Relaxed structures: SiGe

Biaxial strain was applied to SiGe in the (010) plane. Positive strain is tensile. Indices refer to the conventional cell of the ordered crystal (Cm). On the cubic axes of the simpler crystal in which Si and Ge aren't told apart, (010) is of the type {110}. The atoms and the rest of the lattice relaxed, so that the only stress is the imposed one.

SiGe (Cm), relaxed in PBEsol (GPAW):
{"group": "Cm", "cell": {"a": 20.408, "b": 3.932, "c": 6.803, "beta": 109.44}, "sites": [["Ge", "2a", 0.041, 0.5, 0.8797], ["Ge", "2a", 0.0412, 0, 0.3692], ["Ge", "2a", 0.0833, 0, 0.7495], ["Ge", "2a", 0.2102, 0, 0.8772], ["Ge", "2a", 0.3742, 0.5, 0.8728], ["Ge", "2a", 0.375, 0, 0.3764], ["Si", "2a", 0.0853, 0.5, 0.2525], ["Si", "2a", 0.2084, 0.5, 0.3747], ["Si", "2a", 0.2493, 0, 0.2544], ["Si", "2a", 0.2494, 0.5, 0.7444], ["Si", "2a", 0.4159, 0.5, 0.2479], ["Si", "2a", 0.4166, 0, 0.7514]]}

SiGe (Cm), -1% biaxial strain in the (010) plane, relaxed in PBEsol (GPAW):
{"group": "Cm", "cell": {"a": 20.204, "b": 3.953, "c": 6.735, "beta": 109.44}, "sites": [["Ge", "2a", 0.1248, 0.5, 0.6242], ["Ge", "2a", 0.1256, 0, 0.1278], ["Ge", "2a", 0.2896, 0.5, 0.1233], ["Ge", "2a", 0.4169, 0.5, 0.2499], ["Ge", "2a", 0.4586, 0.5, 0.6314], ["Ge", "2a", 0.4588, 0, 0.1208], ["Si", "2a", 0.0836, 0.5, 0.2481], ["Si", "2a", 0.0842, 0, 0.7517], ["Si", "2a", 0.2508, 0, 0.2552], ["Si", "2a", 0.2509, 0.5, 0.745], ["Si", "2a", 0.2915, 0, 0.6258], ["Si", "2a", 0.4148, 0, 0.7468]]}

SiGe (Cm), -2% biaxial strain in the (010) plane, relaxed in PBEsol (GPAW):
{"group": "Cm", "cell": {"a": 20.0, "b": 3.976, "c": 6.667, "beta": 109.44}, "sites": [["Ge", "2a", 0.1246, 0.5, 0.6249], ["Ge", "2a", 0.1254, 0, 0.1286], ["Ge", "2a", 0.2893, 0.5, 0.1238], ["Ge", "2a", 0.4172, 0.5, 0.2492], ["Ge", "2a", 0.4584, 0.5, 0.6322], ["Ge", "2a", 0.4586, 0, 0.1213], ["Si", "2a", 0.0838, 0.5, 0.2475], ["Si", "2a", 0.0844, 0, 0.7511], ["Si", "2a", 0.251, 0, 0.2547], ["Si", "2a", 0.2511, 0.5, 0.7444], ["Si", "2a", 0.2912, 0, 0.6264], ["Si", "2a", 0.4149, 0, 0.746]]}

SiGe (Cm), -3% biaxial strain in the (010) plane, relaxed in PBEsol (GPAW):
{"group": "Cm", "cell": {"a": 19.796, "b": 4.005, "c": 6.599, "beta": 109.44}, "sites": [["Ge", "2a", 0.1243, 0.5, 0.6257], ["Ge", "2a", 0.1252, 0, 0.1295], ["Ge", "2a", 0.289, 0.5, 0.1246], ["Ge", "2a", 0.4175, 0.5, 0.2482], ["Ge", "2a", 0.4581, 0.5, 0.6331], ["Ge", "2a", 0.4584, 0, 0.1219], ["Si", "2a", 0.0841, 0.5, 0.2467], ["Si", "2a", 0.0847, 0, 0.7504], ["Si", "2a", 0.2513, 0.5, 0.7435], ["Si", "2a", 0.2514, 0, 0.2541], ["Si", "2a", 0.2909, 0, 0.6273], ["Si", "2a", 0.4151, 0, 0.7449]]}

SiGe (Cm), -3% biaxial strain in the (010) plane, other dimensions held, relaxed in PBEsol (GPAW):
{"group": "Cm", "cell": {"a": 19.796, "b": 3.932, "c": 6.599, "beta": 109.44}, "sites": [["Ge", "2a", 0.1245, 0.5, 0.6249], ["Ge", "2a", 0.1255, 0, 0.1288], ["Ge", "2a", 0.2893, 0.5, 0.1237], ["Ge", "2a", 0.4172, 0.5, 0.2492], ["Ge", "2a", 0.4584, 0.5, 0.6324], ["Ge", "2a", 0.4586, 0, 0.1212], ["Si", "2a", 0.0838, 0.5, 0.2474], ["Si", "2a", 0.0845, 0, 0.7512], ["Si", "2a", 0.251, 0.5, 0.7442], ["Si", "2a", 0.2511, 0, 0.2548], ["Si", "2a", 0.2912, 0, 0.6266], ["Si", "2a", 0.4149, 0, 0.7457]]}
